Relaxed structures: Be5Fe2Al4

Biaxial strain was applied to Be5Fe2Al4 in the (001) plane. Positive strain is tensile. Indices refer to the conventional cell of the ordered crystal (C2/m). The atoms and the rest of the lattice relaxed, so that the only stress is the imposed one.

Be5Fe2Al4 (C2/m), relaxed in PBE (VASP):
{"group": "C2/m", "cell": {"a": 7.535, "b": 4.372, "c": 7.81, "beta": 104.53}, "sites": [["Al", "4i", 0.0517, 0.5, 0.1963], ["Al", "4i", 0.0824, 0, 0.6952], ["Be", "2a", 0, 0, 0], ["Be", "4e", 0.25, 0.25, 0], ["Be", "4f", 0.25, 0.25, 0.5], ["Fe", "4i", 0.2289, 0, 0.2475]]}

Be5Fe2Al4 (C2/m), -1.2% biaxial strain in the (001) plane, relaxed in PBE (VASP):
{"group": "C2/m", "cell": {"a": 7.445, "b": 4.319, "c": 7.854, "beta": 104.53}, "sites": [["Al", "4i", 0.0519, 0.5, 0.1939], ["Al", "4i", 0.0808, 0, 0.6938], ["Be", "2a", 0, 0, 0], ["Be", "4e", 0.25, 0.25, 0], ["Be", "4f", 0.25, 0.25, 0.5], ["Fe", "4i", 0.2304, 0, 0.2478]]}

Be5Fe2Al4 (C2/m), -2.4% biaxial strain in the (001) plane, relaxed in PBE (VASP):
{"group": "C2/m", "cell": {"a": 7.355, "b": 4.267, "c": 7.9, "beta": 104.52}, "sites": [["Al", "4i", 0.0523, 0.5, 0.1915], ["Al", "4i", 0.079, 0, 0.6921], ["Be", "2a", 0, 0, 0], ["Be", "4e", 0.25, 0.25, 0], ["Be", "4f", 0.25, 0.25, 0.5], ["Fe", "4i", 0.2319, 0, 0.248]]}

Be5Fe2Al4 (C2/m), -3.6% biaxial strain in the (001) plane, relaxed in PBE (VASP):
{"group": "C2/m", "cell": {"a": 7.264, "b": 4.215, "c": 7.952, "beta": 104.49}, "sites": [["Al", "4i", 0.0525, 0.5, 0.1889], ["Al", "4i", 0.0772, 0, 0.6902], ["Be", "2a", 0, 0, 0], ["Be", "4e", 0.25, 0.25, 0], ["Be", "4f", 0.25, 0.25, 0.5], ["Fe", "4i", 0.2333, 0, 0.2482]]}

Be5Fe2Al4 (C2/m), -3.6% biaxial strain in the (001) plane, other dimensions held, relaxed in PBE (VASP):
{"group": "C2/m", "cell": {"a": 7.264, "b": 4.215, "c": 7.793, "beta": 104.03}, "sites": [["Al", "4i", 0.0523, 0.5, 0.1912], ["Al", "4i", 0.0787, 0, 0.691], ["Be", "2a", 0, 0, 0], ["Be", "4e", 0.25, 0.25, 0], ["Be", "4f", 0.25, 0.25, 0.5], ["Fe", "4i", 0.2321, 0, 0.2485]]}
